Relaxed structures: CaPt2GaSi

In CaPt2GaSi, one Pt atom in 12 (5-fold site) was replaced by Fe or Zn. All runs used one cell of 30 atoms, in which the atoms and the lattice relaxed.

CaPt2GaSi (Cmme), relaxed in r2SCAN:
{"group": "Cmme", "cell": {"a": 5.876, "b": 5.917, "c": 10.328}, "sites": [["Ca", "4g", 0, 0.25, 0.7514], ["Ga", "4b", 0.25, 0, 0.5], ["Pt", "4a", 0.25, 0, 0], ["Pt", "4g", 0, 0.25, 0.355], ["Si", "4g", 0, 0.25, 0.1264]]}

CaPt2GaSi (Cmme), relaxed in PBEsol:
{"group": "Cmme", "cell": {"a": 5.835, "b": 5.855, "c": 10.354}, "sites": [["Ca", "4g", 0, 0.25, 0.7514], ["Ga", "4b", 0.25, 0, 0.5], ["Pt", "4a", 0.25, 0, 0], ["Pt", "4g", 0, 0.25, 0.3546], ["Si", "4g", 0, 0.25, 0.1275]]}

Fe substituting for Pt (5-fold site) in CaPt2GaSi (Cmme), 1 in 12, spin-polarized, relaxed in r2SCAN:
{"group": "Cmm2", "cell": {"a": 5.865, "b": 17.809, "c": 10.275}, "sites": [["Ca", "2a", 0, 0, 0.2466], ["Ca", "2b", 0, 0.5, 0.7527], ["Ca", "4e", 0, 0.1678, 0.7503], ["Ca", "4e", 0, 0.3337, 0.251], ["Fe", "2a", 0, 0, 0.6414], ["Ga", "4c", 0.25, 0.25, 0.501], ["Ga", "8f", 0.2449, 0.0808, 0.5023], ["Pt", "2b", 0, 0.5, 0.3526], ["Pt", "4c", 0.25, 0.25, 0.9999], ["Pt", "4e", 0, 0.1667, 0.3559], ["Pt", "4e", 0, 0.3351, 0.6437], ["Pt", "8f", 0.2497, 0.0838, 0.9995], ["Si", "2a", 0, 0, 0.8713], ["Si", "2b", 0, 0.5, 0.1242], ["Si", "4e", 0, 0.167, 0.1271], ["Si", "4e", 0, 0.3329, 0.873]]}

Fe substituting for Pt (5-fold site) in CaPt2GaSi (Cmme), 1 in 12, spin-polarized, relaxed in PBEsol:
{"group": "Cmm2", "cell": {"a": 5.791, "b": 17.604, "c": 10.303}, "sites": [["Ca", "2a", 0, 0, 0.2479], ["Ca", "2b", 0, 0.5, 0.7504], ["Ca", "4e", 0, 0.1664, 0.7496], ["Ca", "4e", 0, 0.3339, 0.2513], ["Fe", "2a", 0, 0, 0.6404], ["Ga", "4c", 0.25, 0.25, 0.4999], ["Ga", "8f", 0.2422, 0.0796, 0.5065], ["Pt", "2b", 0, 0.5, 0.3532], ["Pt", "4c", 0.25, 0.25, 0.0013], ["Pt", "4e", 0, 0.1657, 0.3559], ["Pt", "4e", 0, 0.3344, 0.6441], ["Pt", "8f", 0.2488, 0.0828, 0.9976], ["Si", "2a", 0, 0, 0.8608], ["Si", "2b", 0, 0.5, 0.1256], ["Si", "4e", 0, 0.1661, 0.1281], ["Si", "4e", 0, 0.3327, 0.8726]]}

Zn substituting for Pt (5-fold site) in CaPt2GaSi (Cmme), 1 in 12, relaxed in r2SCAN (doubtful: the cells may differ in a second way, such as a distortion that only some of them made, so their differences needn't come from the stated change):
{"group": "Cmm2", "cell": {"a": 5.702, "b": 18.669, "c": 10.112}, "sites": [["Ca", "2a", 0, 0, 0.2344], ["Ca", "2b", 0, 0.5, 0.767], ["Ca", "4e", 0, 0.1685, 0.7435], ["Ca", "4e", 0, 0.3347, 0.2565], ["Ga", "4c", 0.25, 0.25, 0.5003], ["Ga", "8f", 0.2482, 0.4266, 0.5], ["Pt", "2b", 0, 0.5, 0.3329], ["Pt", "4c", 0.25, 0.25, 0.0001], ["Pt", "4e", 0, 0.1614, 0.3685], ["Pt", "4e", 0, 0.3387, 0.6317], ["Pt", "8f", 0.2494, 0.0947, 0.9995], ["Si", "2a", 0, 0, 0.9051], ["Si", "2b", 0, 0.5, 0.0994], ["Si", "4e", 0, 0.173, 0.1376], ["Si", "4e", 0, 0.3276, 0.8621], ["Zn", "2a", 0, 0, 0.6625]]}

Zn substituting for Pt (5-fold site) in CaPt2GaSi (Cmme), 1 in 12, relaxed in PBEsol:
{"group": "Cmm2", "cell": {"a": 5.802, "b": 17.773, "c": 10.297}, "sites": [["Ca", "2a", 0, 0, 0.2445], ["Ca", "2b", 0, 0.5, 0.7538], ["Ca", "4e", 0, 0.1681, 0.7493], ["Ca", "4e", 0, 0.3333, 0.2508], ["Ga", "4c", 0.25, 0.25, 0.5016], ["Ga", "8f", 0.2487, 0.0812, 0.4994], ["Pt", "2b", 0, 0.5, 0.3506], ["Pt", "4c", 0.25, 0.25, 0.9992], ["Pt", "4e", 0, 0.1663, 0.3565], ["Pt", "4e", 0, 0.3357, 0.6429], ["Pt", "8f", 0.2493, 0.4146, 0.0003], ["Si", "2a", 0, 0, 0.8821], ["Si", "2b", 0, 0.5, 0.1236], ["Si", "4e", 0, 0.1679, 0.129], ["Si", "4e", 0, 0.3326, 0.8698], ["Zn", "2a", 0, 0, 0.6489]]}
